Triclinic Cd2Hg4Te3SSe2 from first principles

Cd2Hg4Te3SSe2 was derived from CdHg2S2Se (Cmc21) by replacing 75% of the S by Te in an ordered pattern.

Method
Structure relaxed by r2SCAN in our DFT code. Also run on that structure: the hybrid HSE06 (VASP). Relaxed separately: PBEsol (our DFT code).

Computing times, on virtual CPUs of a shared Intel Xeon server
Method | k-points | One run
r2SCAN (our DFT code) | 4×4×4 | 3.3 min on 2 CPUs
PBEsol (our DFT code) | 4×4×4 | 3.9 min on 2 CPUs
PBE0-1/3 (VASP) | 2×2×2 | not given
HSE06 (VASP) | 2×2×2 | not given
One run is the wall time to compute the 12-atom cell from scratch, at fixed geometry with those k-points, plus any analysis of its bands, orbitals and charges, which differs between methods.

Spin-orbit coupling is left out of the properties listed below, though the crystal holds Hg and Te. The formation energy's elemental references include the S8 molecule.

Structure
The crystal is triclinic (P1). Its primitive cell in POSCAR format:
Cd2Hg4Te3SSe2
1.0
6.6866 -3.852 -0.0066
6.7005 3.8761 -0.0049
-0.0063 0.0016 7.3273
Te S Se Cd Hg
3 1 2 2 4
Direct
0.9933 0.3412 0.3685
0.677 0.9992 0.3687
0.3332 0.9933 0.8675
0.0067 0.6675 0.8737
0.6621 0.339 0.8717
0.3296 0.6609 0.3665
0.6476 0.3523 0.5099
0.3258 0.6493 0.0014
0.9912 0.3551 0.9812
0.0121 0.6645 0.523
0.686 0.9915 0.9812
0.3354 0.9862 0.4789

Properties
Band gap (eV): r2SCAN gives 0.02, HSE06 gives 0.43, PBEsol gives 0.00
Formation energy (eV/atom): r2SCAN gives −0.359, PBEsol gives −0.266
Volume per atom (Å³): r2SCAN gives 31.59, PBEsol gives 30.71
Bulk modulus (GPa): PBEsol gives 47

The r2SCAN gap is so narrow that the bands may be crossed or inverted. PBE0-1/3 typically makes a semiconductor's gap 1.1 eV too wide. The hybrid PBE0-1/3 in the program VASP disagrees on the band gap, giving 1.58 eV.

Stability
At 0 K, r2SCAN finds no imaginary vibration at the zone centre. Its r2SCAN energy of mixing from CdHg2S2Se and CdHg2Te2Se in the Cmc21 structure is +8 meV/atom.